Relaxed structures: ZnTe

In ZnTe, a fraction x of the Zn atoms was replaced by Cd. Every composition used one cell of 8 atoms with 4 of these sites, and the atoms and the lattice relaxed.

ZnCdTe2 (Pm), relaxed in PBEsol (VASP):
{"group": "Pm", "cell": {"a": 4.425, "b": 4.424, "c": 6.326, "beta": 90.0}, "sites": [["Cd", "1b", 0.1127, 0.5, 0.8066], ["Te", "1a", 0.1137, 0, 0.5366], ["Te", "1b", 0.6129, 0.5, 0.0767], ["Zn", "1a", 0.614, 0, 0.3067]]}
